CaYSbS (R3m)

CaYSbS was modelled from CaYPS (R3m) by replacing P by Sb.

We optimised the atoms and lattice with plane-wave r2SCAN in VASP, keeping the symmetry. We then ran LDA+SOC (VASP) on the result. For comparison we relaxed it with PBEsol (Quantum ESPRESSO) and the machine-learned potential PET-OMAD-S.

Computing times, on virtual CPUs of a shared Intel Xeon server
Method | k-points | One run
r2SCAN (VASP) | 10×10×10 | not given
PBEsol (Quantum ESPRESSO) | 10×10×10 | 2.9 min on 2 CPUs
LDA+SOC (VASP) | 10×10×10 | not given
rSCAN (GPAW) | 10×10×10 | not given
HSE06 (VASP) | 10×10×10 | not given
PET-OMAD-S | n/a | under 1 s on 1 CPU
One run is the wall time to compute the 4-atom cell from scratch, at fixed geometry with those k-points, plus any analysis of its bands, orbitals and charges, which differs between methods. HSE06 (VASP) takes its exact exchange from every second k-point along each axis.

The formation energy's elemental references include the S8 molecule. The Fermi velocity is from interpolated bands, which at times puts it 10 to 20% too low. The density of states is a broadened average over interpolated bands, and can be 20% or more from the value at the Fermi level itself.

Property | Method and value
Formation energy (eV/atom) | r2SCAN gives −1.803, PBEsol gives −1.595, PET-OMAD-S gives −1.605
Volume per atom (Å³) | r2SCAN gives 26.98, PBEsol gives 25.64, PET-OMAD-S gives 25.62
Bulk modulus (GPa) | PBEsol gives 56, PET-OMAD-S gives 56
Density of states at E_F (states/eV per atom) | r2SCAN gives 0.04, PBEsol gives 0.16, LDA+SOC gives 0.12
Shear modulus (GPa) | PBEsol gives 34, PET-OMAD-S gives 35
Debye temperature from elasticity (K) | PBEsol gives 307, PET-OMAD-S gives 308
Highest phonon at Γ (cm⁻¹) | PBEsol gives 216, PET-OMAD-S gives 221
Mean Fermi velocity (10⁵ m/s) | PBEsol gives 4.4

It has no band gap in r2SCAN, and the states at the Fermi level are mainly Y d and Sb p.

At 0 K, PBEsol finds no imaginary vibration at the zone centre.

The crystal is trigonal (R3m). Its primitive cell in POSCAR format:
CaYSbS
1.0
-2.1166 3.6661 0
2.1166 3.6661 0
-2.1166 -1.222 -6.9527
Sb S Ca Y
1 1 1 1
Direct
0.2488 0.5024 0.2536
0.7552 0.4896 0.7344
0.0066 0.9868 0.9802
0.4975 0.005 0.5075